Cubic LuNiZn4 from first principles

LuNiZn4 was derived from YRuZn4 (F-43m) by replacing Y by Lu, then replacing Ru by Ni.

Structure relaxed by r2SCAN in our DFT code. Relaxed separately: the hybrid HSE06 (our DFT code), PBEsol (our DFT code) and the machine-learned potential PET-OMat-S.

Computing times, on virtual CPUs of a shared AMD EPYC server
Method | k-points | One run
r2SCAN (our DFT code) | 9×9×9 | 25 s on 1 CPU
r2SCAN (VASP) | 9×9×9 | not given
PBEsol (our DFT code) | 9×9×9 | 25 s on 1 CPU
revTPSS (VASP) | 9×9×9 | not given
rMS-RPBEl (VASP) | 9×9×9 | not given
HISS (our DFT code) | 7×7×7 | 34 s on 4 CPUs
HSE06 (our DFT code) | 7×7×7 | 38 s on 4 CPUs
PET-OMat-S | n/a | under 1 s on 1 CPU
PBEsol+DMFT (w2dynamics) | 14×14×14 | not given
One run is the wall time to compute the 6-atom cell from scratch, at fixed geometry with those k-points, plus any analysis of its bands, orbitals and charges, which differs between methods. DMFT's k-points and times are for primitive cells, which can have fewer atoms, and one run covers its bands and all the iterations of its loop.

The properties listed below are for a state with no moment on Ni. HSE06 tends to make a metal's bands too wide and its moments too large, so a GGA is often nearer to measurement. The density of states is a broadened average over interpolated bands, and can be 20% or more from the value at the Fermi level itself.

The crystal is cubic (F-43m). Its primitive cell in POSCAR format:
LuNiZn4
1.0
0 3.5644 3.5644
3.5644 0 3.5644
3.5644 3.5644 0
Zn Lu Ni
4 1 1
Direct
0.376 0.8721 0.376
0.376 0.376 0.8721
0.376 0.376 0.376
0.8721 0.376 0.376
0 0 0
0.75 0.75 0.75

At 0 K, the hybrid HISS in our DFT code finds it unstable against strain.

Formation energy (eV/atom): r2SCAN gives −0.204, HSE06 gives −0.174, PBEsol gives −0.197, PET-OMat-S gives −0.202
Volume per atom (Å³): r2SCAN gives 15.10, HSE06 gives 15.74, PBEsol gives 14.84, PET-OMat-S gives 15.59
Bulk modulus (GPa): PBEsol gives 108, PET-OMat-S gives 94
Density of states at E_F (states/eV per atom): r2SCAN gives 0.59, HSE06 gives 0.50, PBEsol gives 0.61
Highest phonon at Γ (cm⁻¹): PBEsol gives 316, PET-OMat-S gives 300

It has no band gap in r2SCAN. It has none in HISS or HSE06 either. Dynamical mean-field theory (PBEsol+DMFT in w2dynamics; U = 8.5 eV and J = 0.93 eV on Ni d; no 4f states) describes the paramagnet at 600 K. Such results depend on U and J. The paramagnet is a Fermi liquid. It has a mass enhancement of 1.2 and no large unscreened d moment.